Relaxed structures: In3P2As

In In3P2As, a fraction x of the In atoms was replaced by Al. Every composition used one cell of 12 atoms with 6 of these sites, and the atoms and the lattice relaxed.

In3P2As (Cm), relaxed in PBEsol (GPAW):
{"group": "Cm", "cell": {"a": 15.553, "b": 4.192, "c": 9.997, "beta": 105.69}, "sites": [["As", "2a", 0.0991, 0.5, 0.067], ["As", "2a", 0.4852, 0.5, 0.3497], ["In", "2a", 0.0564, 0, 0.619], ["In", "2a", 0.1134, 0, 0.226], ["In", "2a", 0.2257, 0.5, 0.9392], ["In", "2a", 0.2778, 0.5, 0.555], ["In", "2a", 0.3841, 0, 0.2748], ["In", "2a", 0.4421, 0, 0.8865], ["P", "2a", 0.1534, 0.5, 0.6792], ["P", "2a", 0.264, 0, 0.4054], ["P", "2a", 0.3196, 0, 0.0118], ["P", "2a", 0.4292, 0.5, 0.7365]]}

AlIn2P2As (Cm), relaxed in PBEsol (GPAW):
{"group": "Cm", "cell": {"a": 15.185, "b": 4.095, "c": 9.79, "beta": 105.78}, "sites": [["Al", "2a", 0.0562, 0, 0.6154], ["Al", "2a", 0.114, 0, 0.2299], ["As", "2a", 0.0999, 0.5, 0.0857], ["As", "2a", 0.4945, 0.5, 0.3564], ["In", "2a", 0.2213, 0.5, 0.9408], ["In", "2a", 0.2736, 0.5, 0.554], ["In", "2a", 0.3875, 0, 0.2759], ["In", "2a", 0.4463, 0, 0.8843], ["P", "2a", 0.1433, 0.5, 0.6756], ["P", "2a", 0.2587, 0, 0.3968], ["P", "2a", 0.3204, 0, 0.0087], ["P", "2a", 0.4342, 0.5, 0.7267]]}

Al3In3P4As2 (Cm), relaxed in PBEsol (GPAW):
{"group": "Cm", "cell": {"a": 15.047, "b": 4.043, "c": 9.65, "beta": 105.58}, "sites": [["Al", "2a", 0.0532, 0, 0.621], ["Al", "2a", 0.3867, 0, 0.2742], ["Al", "2a", 0.4438, 0, 0.8848], ["As", "2a", 0.0934, 0.5, 0.059], ["As", "2a", 0.4785, 0.5, 0.3596], ["In", "2a", 0.1084, 0, 0.2283], ["In", "2a", 0.2282, 0.5, 0.9389], ["In", "2a", 0.2792, 0.5, 0.5545], ["P", "2a", 0.1444, 0.5, 0.6714], ["P", "2a", 0.2686, 0, 0.3951], ["P", "2a", 0.3311, 0, 0.0173], ["P", "2a", 0.4345, 0.5, 0.7461]]}

Al5InP4As2 (Cm), relaxed in PBEsol (GPAW):
{"group": "Cm", "cell": {"a": 14.694, "b": 3.96, "c": 9.44, "beta": 105.62}, "sites": [["Al", "2a", 0.0549, 0, 0.6156], ["Al", "2a", 0.1124, 0, 0.231], ["Al", "2a", 0.2785, 0.5, 0.5524], ["Al", "2a", 0.3854, 0, 0.2778], ["Al", "2a", 0.4434, 0, 0.8842], ["As", "2a", 0.0937, 0.5, 0.0749], ["As", "2a", 0.4836, 0.5, 0.3511], ["In", "2a", 0.2249, 0.5, 0.9394], ["P", "2a", 0.1498, 0.5, 0.6655], ["P", "2a", 0.2642, 0, 0.4042], ["P", "2a", 0.3296, 0, 0.0187], ["P", "2a", 0.4294, 0.5, 0.7353]]}

Al3P2As (Cm), relaxed in PBEsol (GPAW):
{"group": "Cm", "cell": {"a": 14.527, "b": 3.916, "c": 9.337, "beta": 105.7}, "sites": [["Al", "2a", 0.0565, 0, 0.6191], ["Al", "2a", 0.1138, 0, 0.2262], ["Al", "2a", 0.226, 0.5, 0.9392], ["Al", "2a", 0.2777, 0.5, 0.5551], ["Al", "2a", 0.3839, 0, 0.2747], ["Al", "2a", 0.4419, 0, 0.8861], ["As", "2a", 0.0992, 0.5, 0.0669], ["As", "2a", 0.485, 0.5, 0.3496], ["P", "2a", 0.1534, 0.5, 0.6796], ["P", "2a", 0.264, 0, 0.4056], ["P", "2a", 0.3197, 0, 0.0116], ["P", "2a", 0.4291, 0.5, 0.7363]]}
